Relaxed structures: PbO

In PbO, one Pb atom in 16 was replaced by Ta or Ir. All runs used one cell of 32 atoms, in which the atoms and the lattice relaxed.

Ta substituting for Pb in PbO (Pbcm), 1 in 16, relaxed in r2SCAN+rVV10:
32
Lattice="6.1945 5.7551 4.6892 -5.7334 5.231 4.6892 -6.1945 -5.7551 4.6892" pbc="T T T"
Pb -1.39 0.018 1.172
O 0.9 3.232 3.145
O -0.82 0.534 3.503
Pb -1.359 2.687 3.618
O -6.989 -3.524 5.862
Ta -5.378 -2.385 5.862
O -4.46 -0.744 5.862
Pb -1.343 -0.039 5.862
O -6.57 1.918 5.862
O -0.66 2.226 5.862
Pb -4.43 2.451 5.862
Pb 1.508 2.629 5.862
O -4.983 4.656 5.862
O 0.966 4.811 5.862
Pb -1.173 5.622 5.862
Pb -1.359 2.687 8.105
Pb -4.377 5.173 8.134
Pb 1.655 5.476 8.08
O -6.694 0.241 8.203
O -0.82 0.534 8.22
Pb -7.189 2.448 8.174
O -4.997 2.954 8.204
O -0.499 5.996 8.209
Pb -0.995 8.203 8.239
O 1.197 8.709 8.208
Pb -4.539 -0.279 8.332
O 0.9 3.232 8.578
O -6.635 1.999 10.551
Pb -4.451 2.537 10.551
O -4.89 4.71 10.551
Pb -1.287 5.565 10.551
Pb -4.377 5.173 12.968

Ta substituting for Pb in PbO (Pbcm), 1 in 16, relaxed in rVV10:
32
Lattice="6.2068 5.8405 4.8378 -5.6931 5.2531 4.8378 -6.2068 -5.8405 4.8378" pbc="T T T"
Pb -1.392 0.027 1.209
O 0.967 3.216 3.197
O -0.884 0.509 3.615
Pb -1.357 2.728 3.729
O -7.025 -3.526 6.047
Ta -5.34 -2.447 6.047
O -4.371 -0.806 6.047
Pb -1.361 -0.051 6.047
O -6.607 1.954 6.047
O -0.701 2.291 6.047
Pb -4.398 2.427 6.047
Pb 1.527 2.638 6.047
O -4.882 4.698 6.047
O 1.049 4.892 6.047
Pb -1.176 5.69 6.047
Pb 1.682 5.525 8.339
Pb -7.176 2.461 8.44
Pb -1.357 2.728 8.366
Pb -4.325 5.203 8.393
O -6.741 0.19 8.466
O -0.884 0.509 8.479
O -4.905 2.906 8.465
O -0.534 6.03 8.466
Pb -0.97 8.302 8.492
O 1.302 8.747 8.468
Pb -4.525 -0.315 8.594
O 0.967 3.216 8.897
O -6.664 2.043 10.885
Pb -4.404 2.522 10.885
O -4.788 4.755 10.885
Pb -1.286 5.623 10.885
Pb -4.325 5.203 13.377

Ir substituting for Pb in PbO (Pbcm), 1 in 16, spin-polarized, relaxed in r2SCAN+rVV10:
32
Lattice="6.0311 5.7361 4.6409 -5.8036 5.4739 4.6409 -6.0311 -5.7361 4.6409" pbc="T T T"
Pb -1.346 -0.084 1.16
O 0.749 3.404 3.258
O -0.78 0.501 3.486
Pb -1.37 2.673 3.462
O -6.777 -3.683 5.801
Ir -5.33 -2.333 5.801
O -4.775 -0.445 5.801
Pb -7.209 -0.053 5.801
Pb -1.331 0.005 5.801
O -6.625 2.154 5.801
O -0.743 2.247 5.801
Pb -4.469 2.666 5.801
Pb 1.372 2.77 5.801
O -4.999 4.857 5.801
O 0.849 4.91 5.801
Pb -1.245 5.698 5.801
O -6.615 0.433 8.122
O -0.78 0.501 8.117
Pb -7.2 2.61 8.143
Pb -1.37 2.673 8.14
O -5.049 3.217 8.122
Pb -4.429 5.418 8.055
Pb 1.55 5.528 8.05
O -0.584 6.169 8.121
Pb -1.169 8.347 8.1
O 0.982 8.953 8.121
Pb -4.481 -0.208 8.193
O 0.749 3.404 8.344
O -6.594 2.122 10.442
Pb -4.445 2.77 10.442
O -4.965 4.943 10.442
Pb -4.429 5.418 12.829

Ir substituting for Pb in PbO (Pbcm), 1 in 16, spin-polarized, relaxed in rVV10:
32
Lattice="6.1404 5.8399 4.7694 -5.7388 5.3942 4.7694 -6.1404 -5.8399 4.7694" pbc="T T T"
Pb -1.411 0.001 1.192
O 0.845 3.373 3.321
O -0.859 0.523 3.569
Pb -1.364 2.761 3.599
O -7.011 -3.622 5.962
Ir -5.372 -2.418 5.962
O -4.24 -0.832 5.962
Pb -7.372 -0.21 5.962
Pb -1.347 -0.004 5.962
O -6.639 1.998 5.962
O -0.737 2.319 5.962
Pb -4.439 2.564 5.962
Pb 1.446 2.743 5.962
O -4.943 4.806 5.962
O 1.005 4.94 5.962
Pb -1.169 5.711 5.962
O -6.705 0.286 8.313
Pb -7.207 2.535 8.345
Pb -1.364 2.761 8.325
O -4.988 3.104 8.342
Pb -4.376 5.367 8.261
Pb 1.659 5.548 8.287
Pb -1.066 8.375 8.348
Pb -4.482 -0.292 8.406
O -0.859 0.523 8.355
O -0.564 6.125 8.38
O 1.152 8.944 8.351
O 0.845 3.373 8.603
O -6.648 2.078 10.731
Pb -4.409 2.66 10.731
O -4.824 4.902 10.731
Pb -4.376 5.367 13.202
